Relaxed structures: In4GaAs5

One point defect at a time was put into In4GaAs5: As vacancy (site 5 of 5); Ga-on-In antisite (site 1 of 4). The perfect cell has 30 atoms. Its lattice was held, and the atoms relaxed.

A neutral As vacancy (site 5 of 5) in In4GaAs5 (Cm), 30-atom cell, relaxed in r2SCAN (VASP):
29
Lattice="-6.3911 3.6899 0 6.3911 3.6899 0 -2.1304 -1.23 -17.4103" pbc="T T T"
As -2.139 -1.202 -17.334
As -4.241 2.438 -17.334
As -0.007 2.456 -17.277
In -4.039 2.204 -14.656
In 4.15 2.78 -14.656
In -0.314 2.279 -14.573
As -4.273 4.844 -13.931
As -0.072 4.947 -13.931
In -2.09 1.253 -11.31
In -4.231 4.926 -11.312
In 0.02 4.942 -11.312
As 0.026 0.018 -10.366
As -2.102 3.704 -10.366
As 2.161 3.707 -10.394
Ga -0.016 0.022 -7.878
Ga -2.119 3.665 -7.878
Ga 2.158 3.706 -7.893
As -4.265 2.472 -7.153
As -2.122 6.14 -7.153
As 0.019 2.471 -7.134
In -4.259 2.468 -4.473
In -2.123 6.147 -4.473
In 0.019 2.471 -4.446
As -2.13 1.23 -3.548
As -4.242 4.919 -3.512
As 0.008 4.937 -3.512
In -2.138 1.226 -0.883
In 2.128 1.25 -0.837
In 0.016 4.908 -0.837

A neutral As vacancy (site 5 of 5) in In4GaAs5 (Cm), 30-atom cell, relaxed in PBEsol (VASP):
29
Lattice="-6.3742 3.6801 0 6.3742 3.6801 0 -2.1247 -1.2267 -17.3577" pbc="T T T"
As -2.137 -1.199 -17.257
As -4.231 2.429 -17.257
As -0.011 2.447 -17.19
In -4.031 2.219 -14.579
In 4.156 2.76 -14.579
In -0.337 2.259 -14.489
As -4.271 4.844 -13.874
As -0.065 4.92 -13.874
In -2.081 1.252 -11.466
In -4.216 4.917 -11.254
In 0.025 4.931 -11.254
As -0.001 0.038 -10.358
As -2.093 3.66 -10.358
As 2.189 3.717 -10.383
Ga -0.027 0.03 -7.869
Ga -2.112 3.642 -7.869
Ga 2.168 3.705 -7.884
As -4.261 2.471 -7.14
As 0.027 2.469 -7.118
As -2.115 6.115 -7.14
In -4.25 2.462 -4.465
In -2.118 6.128 -4.465
In 0.02 2.465 -4.435
As -2.126 1.226 -3.532
As -4.231 4.904 -3.491
As 0.007 4.924 -3.491
In -2.135 1.22 -0.868
In 2.119 1.248 -0.82
In 0.016 4.891 -0.82

A neutral As vacancy (site 5 of 5) in In4GaAs5 (Cm), 30-atom cell, relaxed in optB88-vdW (CP2K):
29
Lattice="-6.5074 3.757 0 6.5074 3.757 0 -2.1691 -1.2523 -17.7256" pbc="T T T"
As -4.35 2.482 -17.654
As 4.313 2.505 -17.654
As -0.021 2.492 -17.578
In -4.101 2.263 -14.919
In 4.247 2.831 -14.919
In -0.428 2.258 -14.823
As -4.379 4.957 -14.21
As -0.066 5 -14.21
In -2.121 1.28 -11.468
In -4.301 5.014 -11.542
In 0.023 5.039 -11.542
As 2.193 3.771 -10.586
As -6.458 3.772 -10.544
As -2.132 3.792 -10.544
Ga 0.03 0.042 -7.995
Ga -2.118 3.762 -7.995
Ga 2.239 3.798 -8.035
As -4.306 2.535 -7.278
As 0.055 2.537 -7.264
As -2.127 6.274 -7.278
In -4.342 2.504 -4.557
In -2.172 6.259 -4.557
In 0.011 2.511 -4.536
As -2.175 1.249 -3.606
As -4.33 5.002 -3.583
As -0.003 5.02 -3.583
In -2.187 1.242 -0.891
In 2.131 1.275 -0.864
In 0 4.965 -0.864

A neutral Ga-on-In antisite (site 1 of 4) in In4GaAs5 (Cm), 30-atom cell, relaxed in r2SCAN (VASP):
30
Lattice="-6.3911 3.6899 0 6.3911 3.6899 0 -2.1304 -1.23 -17.4103" pbc="T T T"
In -4.26 2.434 -14.808
In 0.02 2.471 -14.81
In 4.239 2.473 -14.808
As -2.115 1.239 -13.867
As -4.262 4.901 -13.874
As -0.017 4.928 -13.874
In -2.127 1.232 -11.215
In -4.262 4.914 -11.225
In -0.006 4.922 -11.225
As -6.389 3.688 -10.288
As -2.131 3.693 -10.288
As 2.126 3.687 -10.3
Ga -6.388 3.689 -7.822
Ga -2.129 3.693 -7.822
Ga 2.128 3.689 -7.829
As -4.251 2.454 -7.091
As -0.007 2.456 -7.091
As 4.261 2.471 -7.091
In -4.237 2.445 -4.431
In -0.024 2.446 -4.431
In 4.259 2.488 -4.431
As -4.261 4.919 -3.546
As -0.001 4.92 -3.546
As -2.13 1.23 -3.391
Ga -2.128 1.232 -0.899
In 2.132 1.231 -0.912
In 0.001 4.921 -0.912
As -0.102 0.06 -0.052
As -2.129 3.571 -0.052
As 2.235 3.75 -0.053

A neutral Ga-on-In antisite (site 1 of 4) in In4GaAs5 (Cm), 30-atom cell, relaxed in PBEsol (VASP):
30
Lattice="-6.3742 3.6801 0 6.3742 3.6801 0 -2.1247 -1.2267 -17.3577" pbc="T T T"
In -4.248 2.427 -14.767
In 0.02 2.465 -14.767
In 4.227 2.468 -14.767
As -2.109 1.236 -13.824
As -4.25 4.887 -13.833
As -0.017 4.916 -13.833
In -2.119 1.23 -11.181
In -4.249 4.901 -11.194
In -0.004 4.91 -11.194
As -6.37 3.679 -10.254
As -2.124 3.685 -10.254
As 2.122 3.678 -10.27
Ga -6.371 3.678 -7.791
Ga -2.125 3.684 -7.791
Ga 2.122 3.678 -7.802
As -4.241 2.447 -7.07
As -0.007 2.449 -7.07
As 4.248 2.464 -7.07
In -4.226 2.438 -4.421
In -0.023 2.44 -4.42
In 4.248 2.482 -4.421
As -4.25 4.905 -3.533
As -0.002 4.907 -3.533
As -2.124 1.227 -3.384
Ga -2.125 1.227 -0.899
In 2.125 1.226 -0.908
In 0 4.907 -0.908
As -0.102 0.059 -0.052
As -2.124 3.562 -0.052
As 2.226 3.739 -0.052
